Relaxed structures: Mg4CdO5

Films of Mg4CdO5 with (010) faces were cut to different thicknesses. Each has the bulk's composition, and bare surfaces. The in-plane lattice was held at the bulk's, and all atoms relaxed.

The (010) surface of Mg4CdO5 (Immm), 4.4 Å film, relaxed in PBEsol (Quantum ESPRESSO):
20
Lattice="15.4027 0 0 0 3.0433 0 0 0 15.1797" pbc="T T F"
Cd 7.701 1.522 6.24
O 5.966 0 6.376
O 9.437 0 6.376
Mg 4.514 1.522 6.531
Mg 10.889 1.522 6.531
O 0 0 6.593
O 3.02 0 6.568
O 12.383 0 6.568
Mg 1.511 1.522 6.697
Mg 13.892 1.522 6.697
Mg 6.19 0 8.482
Mg 9.212 0 8.482
Mg 3.188 0 8.648
Mg 12.215 0 8.648
O 4.681 1.522 8.612
O 7.701 1.522 8.587
O 10.721 1.522 8.612
O 1.736 1.522 8.804
O 13.667 1.522 8.804
Cd 0 0 8.94

The (010) surface of Mg4CdO5 (Immm), 6.5 Å film, relaxed in PBEsol (Quantum ESPRESSO):
30
Lattice="15.4027 0 0 0 3.0433 0 0 0 17.3594" pbc="T T F"
O 0 0 6.411
Cd 7.701 1.522 6.357
O 3.05 0 6.545
O 5.983 0 6.514
O 9.42 0 6.514
O 12.352 0 6.545
Mg 1.559 1.522 6.573
Mg 4.547 1.522 6.598
Mg 10.856 1.522 6.598
Mg 13.843 1.522 6.573
Cd 0 0 8.68
Mg 3.129 0 8.68
Mg 6.17 0 8.68
Mg 9.232 0 8.68
Mg 12.274 0 8.68
O 1.724 1.522 8.68
O 4.636 1.522 8.68
O 7.701 1.522 8.68
O 10.767 1.522 8.68
O 13.679 1.522 8.68
O 3.05 0 10.814
O 5.983 0 10.846
O 9.42 0 10.846
O 12.352 0 10.814
Mg 1.559 1.522 10.787
Mg 4.547 1.522 10.761
Mg 10.856 1.522 10.761
Mg 13.843 1.522 10.787
O 0 0 10.948
Cd 7.701 1.522 11.003

The (010) surface of Mg4CdO5 (Immm), 8.7 Å film, relaxed in PBEsol (Quantum ESPRESSO):
40
Lattice="15.4027 0 0 0 3.0433 0 0 0 19.5392" pbc="T T F"
Cd 7.701 1.522 6.31
O 0 0 6.44
O 5.97 0 6.489
O 9.433 0 6.489
O 3.036 0 6.569
O 12.367 0 6.569
Mg 1.555 1.522 6.61
Mg 4.525 1.522 6.599
Mg 10.878 1.522 6.599
Mg 13.848 1.522 6.61
Mg 6.139 0 8.635
Mg 9.263 0 8.635
O 7.701 1.522 8.606
Cd 0 0 8.7
Mg 3.123 0 8.717
Mg 12.28 0 8.717
O 1.725 1.522 8.736
O 4.631 1.522 8.684
O 10.772 1.522 8.684
O 13.678 1.522 8.736
O 5.976 0 10.803
O 9.426 0 10.803
Mg 4.578 1.522 10.822
Cd 7.701 1.522 10.839
Mg 10.825 1.522 10.822
O 0 0 10.933
O 3.071 0 10.855
O 12.332 0 10.855
Mg 1.562 1.522 10.904
Mg 13.841 1.522 10.904
Mg 3.176 0 12.94
Mg 6.147 0 12.929
Mg 9.256 0 12.929
Mg 12.227 0 12.94
O 4.665 1.522 12.97
O 10.737 1.522 12.97
O 1.732 1.522 13.05
O 7.701 1.522 13.099
O 13.671 1.522 13.05
Cd 0 0 13.229
